Relaxed structures: CaCuAl

The crystal structure of CaCuAl was changed from P-62m to P-6m2 or I4/mmm. The composition was held, and the atoms and the lattice relaxed within each structure's symmetry.

CaCuAl (P-62m), relaxed in mBEEF (VASP):
{"group": "P-62m", "cell": {"a": 7.085, "c": 4.186}, "sites": [["Al", "3g", 0, 0.7711, 0.5], ["Ca", "3f", 0, 0.4153, 0], ["Cu", "1a", 0, 0, 0], ["Cu", "2d", "1/3", "2/3", 0.5]]}

CaCuAl (P-6m2), unstable to distortion according to a learned potential, relaxed in PBEsol (our DFT code):
{"group": "P-6m2", "cell": {"a": 4.32, "c": 3.846}, "sites": [["Al", "1f", "2/3", "1/3", 0.5], ["Ca", "1a", 0, 0, 0], ["Cu", "1d", "1/3", "2/3", 0.5]]}

CaCuAl (P-6m2), unstable to distortion according to a learned potential, relaxed in LDA (VASP):
{"group": "P-6m2", "cell": {"a": 4.278, "c": 3.77}, "sites": [["Al", "1f", "2/3", "1/3", 0.5], ["Ca", "1a", 0, 0, 0], ["Cu", "1d", "1/3", "2/3", 0.5]]}

CaCuAl (P-6m2), unstable to distortion according to a learned potential, relaxed in mBEEF (VASP):
{"group": "P-6m2", "cell": {"a": 4.327, "c": 4.027}, "sites": [["Al", "1f", "2/3", "1/3", 0.5], ["Ca", "1a", 0, 0, 0], ["Cu", "1d", "1/3", "2/3", 0.5]]}

CaCuAl (I4/mmm), relaxed in LDA (VASP):
{"group": "I4/mmm", "cell": {"a": 4.254, "c": 13.445}, "sites": [["Al", "4e", 0, 0, 0.4026], ["Ca", "4e", 0, 0, 0.1588], ["Cu", "4c", 0, 0.5, 0]]}

CaCuAl (I4/mmm), relaxed in mBEEF (VASP):
{"group": "I4/mmm", "cell": {"a": 4.367, "c": 13.758}, "sites": [["Al", "4e", 0, 0, 0.4049], ["Ca", "4e", 0, 0, 0.16], ["Cu", "4c", 0, 0.5, 0]]}
